Relaxed structures: IrCu2Al3

In IrCu2Al3, every Cu atom was replaced by Co, Rh or Pt. Each began in the structure of IrCu2Al3, and the atoms and the lattice relaxed within its symmetry.

IrCu2Al3 (Cmmm), relaxed in vdW-DF3-opt2 (Quantum ESPRESSO):
{"group": "Cmmm", "cell": {"a": 4.214, "b": 12.575, "c": 2.99}, "sites": [["Al", "2a", 0, 0, 0], ["Al", "4i", 0, 0.3302, 0], ["Cu", "4j", 0, 0.1656, 0.5], ["Ir", "2c", 0, 0.5, 0.5]]}

IrCu2Al3 (Cmmm), relaxed in optB86b-vdW (VASP):
{"group": "Cmmm", "cell": {"a": 4.231, "b": 12.616, "c": 2.988}, "sites": [["Al", "2a", 0, 0, 0], ["Al", "4i", 0, 0.3304, 0], ["Cu", "4j", 0, 0.1658, 0.5], ["Ir", "2c", 0, 0.5, 0.5]]}

IrCu2Al3 (Cmmm), relaxed in r2SCAN+rVV10 (our DFT code):
{"group": "Cmmm", "cell": {"a": 4.194, "b": 12.539, "c": 2.966}, "sites": [["Al", "2a", 0, 0, 0], ["Al", "4i", 0, 0.3305, 0], ["Cu", "4j", 0, 0.1656, 0.5], ["Ir", "2c", 0, 0.5, 0.5]]}

IrCu2Al3 (Cmmm), relaxed in HSE06 (our DFT code):
{"group": "Cmmm", "cell": {"a": 4.216, "b": 12.6, "c": 2.983}, "sites": [["Al", "2a", 0, 0, 0], ["Al", "4i", 0, 0.3314, 0], ["Cu", "4j", 0, 0.166, 0.5], ["Ir", "2c", 0, 0.5, 0.5]]}

IrCo2Al3 (Cmmm), relaxed in r2SCAN (our DFT code):
{"group": "Cmmm", "cell": {"a": 4.084, "b": 12.198, "c": 2.909}, "sites": [["Al", "2a", 0, 0, 0], ["Al", "4i", 0, 0.3271, 0], ["Co", "4j", 0, 0.1672, 0.5], ["Ir", "2c", 0, 0.5, 0.5]]}

IrCo2Al3 (Cmmm), relaxed in PBEsol (our DFT code):
{"group": "Cmmm", "cell": {"a": 4.084, "b": 12.184, "c": 2.906}, "sites": [["Al", "2a", 0, 0, 0], ["Al", "4i", 0, 0.3268, 0], ["Co", "4j", 0, 0.1668, 0.5], ["Ir", "2c", 0, 0.5, 0.5]]}

IrCo2Al3 (Cmmm), relaxed in optB86b-vdW (VASP):
{"group": "Cmmm", "cell": {"a": 4.103, "b": 12.239, "c": 2.924}, "sites": [["Al", "2a", 0, 0, 0], ["Al", "4i", 0, 0.3267, 0], ["Co", "4j", 0, 0.167, 0.5], ["Ir", "2c", 0, 0.5, 0.5]]}

IrCo2Al3 (Cmmm), relaxed in r2SCAN+rVV10 (our DFT code):
{"group": "Cmmm", "cell": {"a": 4.076, "b": 12.172, "c": 2.904}, "sites": [["Al", "2a", 0, 0, 0], ["Al", "4i", 0, 0.3271, 0], ["Co", "4j", 0, 0.1672, 0.5], ["Ir", "2c", 0, 0.5, 0.5]]}

IrCo2Al3 (Cmmm), relaxed in HSE06 (our DFT code):
{"group": "Cmmm", "cell": {"a": 4.072, "b": 12.156, "c": 2.897}, "sites": [["Al", "2a", 0, 0, 0], ["Al", "4i", 0, 0.3273, 0], ["Co", "4j", 0, 0.1677, 0.5], ["Ir", "2c", 0, 0.5, 0.5]]}

IrRh2Al3 (Cmmm), relaxed in r2SCAN (our DFT code):
{"group": "Cmmm", "cell": {"a": 4.219, "b": 12.652, "c": 2.984}, "sites": [["Al", "2a", 0, 0, 0], ["Al", "4i", 0, 0.3326, 0], ["Ir", "2c", 0, 0.5, 0.5], ["Rh", "4j", 0, 0.1669, 0.5]]}

IrRh2Al3 (Cmmm), relaxed in PBEsol (our DFT code):
{"group": "Cmmm", "cell": {"a": 4.213, "b": 12.632, "c": 2.978}, "sites": [["Al", "2a", 0, 0, 0], ["Al", "4i", 0, 0.3325, 0], ["Ir", "2c", 0, 0.5, 0.5], ["Rh", "4j", 0, 0.1668, 0.5]]}

IrRh2Al3 (Cmmm), relaxed in vdW-DF3-opt2 (Quantum ESPRESSO):
{"group": "Cmmm", "cell": {"a": 4.234, "b": 12.698, "c": 2.991}, "sites": [["Al", "2a", 0, 0, 0], ["Al", "4i", 0, 0.3325, 0], ["Ir", "2c", 0, 0.5, 0.5], ["Rh", "4j", 0, 0.1668, 0.5]]}

IrRh2Al3 (Cmmm), relaxed in optB86b-vdW (VASP):
{"group": "Cmmm", "cell": {"a": 4.235, "b": 12.701, "c": 2.99}, "sites": [["Al", "2a", 0, 0, 0], ["Al", "4i", 0, 0.3324, 0], ["Ir", "2c", 0, 0.5, 0.5], ["Rh", "4j", 0, 0.1669, 0.5]]}

IrRh2Al3 (Cmmm), relaxed in r2SCAN+rVV10 (our DFT code):
{"group": "Cmmm", "cell": {"a": 4.21, "b": 12.625, "c": 2.977}, "sites": [["Al", "2a", 0, 0, 0], ["Al", "4i", 0, 0.3326, 0], ["Ir", "2c", 0, 0.5, 0.5], ["Rh", "4j", 0, 0.1669, 0.5]]}

IrRh2Al3 (Cmmm), relaxed in HSE06 (our DFT code):
{"group": "Cmmm", "cell": {"a": 4.204, "b": 12.625, "c": 2.974}, "sites": [["Al", "2a", 0, 0, 0], ["Al", "4i", 0, 0.3326, 0], ["Ir", "2c", 0, 0.5, 0.5], ["Rh", "4j", 0, 0.1669, 0.5]]}

IrPt2Al3 (Cmmm), unstable to distortion according to a learned potential, relaxed in PBEsol (our DFT code):
{"group": "Cmmm", "cell": {"a": 4.398, "b": 13.238, "c": 2.895}, "sites": [["Al", "2a", 0, 0, 0], ["Al", "4i", 0, 0.3361, 0], ["Ir", "2c", 0, 0.5, 0.5], ["Pt", "4j", 0, 0.1655, 0.5]]}

IrPt2Al3 (Cmmm), unstable to distortion according to a learned potential, relaxed in optB86b-vdW (VASP):
{"group": "Cmmm", "cell": {"a": 4.42, "b": 13.306, "c": 2.913}, "sites": [["Al", "2a", 0, 0, 0], ["Al", "4i", 0, 0.3362, 0], ["Ir", "2c", 0, 0.5, 0.5], ["Pt", "4j", 0, 0.1659, 0.5]]}

IrPt2Al3 (Cmmm), unstable to distortion according to a learned potential, relaxed in r2SCAN+rVV10 (our DFT code):
{"group": "Cmmm", "cell": {"a": 4.386, "b": 13.203, "c": 2.904}, "sites": [["Al", "2a", 0, 0, 0], ["Al", "4i", 0, 0.3358, 0], ["Ir", "2c", 0, 0.5, 0.5], ["Pt", "4j", 0, 0.165, 0.5]]}

IrPt2Al3 (Cmmm), unstable to distortion according to a learned potential, relaxed in HSE06 (our DFT code):
{"group": "Cmmm", "cell": {"a": 4.403, "b": 13.263, "c": 2.89}, "sites": [["Al", "2a", 0, 0, 0], ["Al", "4i", 0, 0.3363, 0], ["Ir", "2c", 0, 0.5, 0.5], ["Pt", "4j", 0, 0.1638, 0.5]]}

IrPt2Al3 (Cmmm), held on the lattice of IrCu2Al3, relaxed in r2SCAN (our DFT code):
{"group": "Cmmm", "cell": {"a": 4.204, "b": 12.569, "c": 2.973}, "sites": [["Al", "2a", 0, 0, 0], ["Al", "4i", 0, 0.3345, 0], ["Ir", "2c", 0, 0.5, 0.5], ["Pt", "4j", 0, 0.1655, 0.5]]}

IrPt2Al3 (Cmmm), held on the lattice of IrCu2Al3, relaxed in PBEsol (our DFT code):
{"group": "Cmmm", "cell": {"a": 4.202, "b": 12.546, "c": 2.969}, "sites": [["Al", "2a", 0, 0, 0], ["Al", "4i", 0, 0.3345, 0], ["Ir", "2c", 0, 0.5, 0.5], ["Pt", "4j", 0, 0.1656, 0.5]]}

IrPt2Al3 (Cmmm), held on the lattice of IrCu2Al3, relaxed in optB86b-vdW (VASP):
{"group": "Cmmm", "cell": {"a": 4.231, "b": 12.616, "c": 2.988}, "sites": [["Al", "2a", 0, 0, 0], ["Al", "4i", 0, 0.3345, 0], ["Ir", "2c", 0, 0.5, 0.5], ["Pt", "4j", 0, 0.1658, 0.5]]}

IrPt2Al3 (Cmmm), held on the lattice of IrCu2Al3, relaxed in r2SCAN+rVV10 (our DFT code):
{"group": "Cmmm", "cell": {"a": 4.195, "b": 12.54, "c": 2.966}, "sites": [["Al", "2a", 0, 0, 0], ["Al", "4i", 0, 0.3344, 0], ["Ir", "2c", 0, 0.5, 0.5], ["Pt", "4j", 0, 0.1655, 0.5]]}

IrPt2Al3 (Cmmm), held on the lattice of IrCu2Al3, relaxed in HSE06 (our DFT code):
{"group": "Cmmm", "cell": {"a": 4.214, "b": 12.596, "c": 2.984}, "sites": [["Al", "2a", 0, 0, 0], ["Al", "4i", 0, 0.3343, 0], ["Ir", "2c", 0, 0.5, 0.5], ["Pt", "4j", 0, 0.1642, 0.5]]}
